GePbCSn (P-4m2)

GePbCSn was modelled from GeSiCSn (P-4m2; itself made from SiC by substitution) by replacing Si by Pb.

Method
PBE: plane-wave DFT (VASP), gave the structure
PET-OMat-S: machine-learned potential, relaxed for itself

Computing times, on virtual CPUs of a shared server
Method | k-points | One run
PBE (VASP) | 10×10×3 | 2.4 min on 2 CPUs
r2SCAN (VASP) | 10×10×3 | 5.9 min on 1 CPU
PET-OMat-S | n/a | under 1 s on 1 CPU
One run is the wall time to compute the 8-atom cell from scratch, at fixed geometry with those k-points, plus any analysis of its bands, orbitals and charges, which differs between methods.

The density of states is a broadened average over interpolated bands, and can be 20% or more from the value at the Fermi level itself. The formation energy's elemental references include diamond-cubic C.

Structure
The crystal is tetragonal (P-4m2). Its primitive cell in extended XYZ format, in Å:
8
Lattice="4.0297 0 0 0 4.0297 0 0 0 11.9109" pbc="T T T"
C 2.015 0 7.069
C 0 2.015 4.842
Pb 0 0 3.543
Pb 0 0 8.368
Ge 2.015 0 1.677
Ge 0 2.015 10.234
Sn 2.015 2.015 0
Sn 2.015 2.015 5.955

Stability
At 0 K, PET-OMat-S finds no imaginary vibration in a supercell of 32 atoms. In PBE it is unstable against its elements.

Properties
Property | Method and value
Formation energy (eV/atom) | PBE gives 0.779, PET-OMat-S gives 0.767
Volume per atom (Å³) | PBE gives 24.18, PET-OMat-S gives 24.11
Bulk modulus (GPa) | PET-OMat-S gives 58
Density of states at E_F (states/eV per atom) | PBE gives 0.22

It has no band gap in PBE. Local-orbital LDA in the program CP2K disagrees on the volume per atom, giving 21.56 Å³.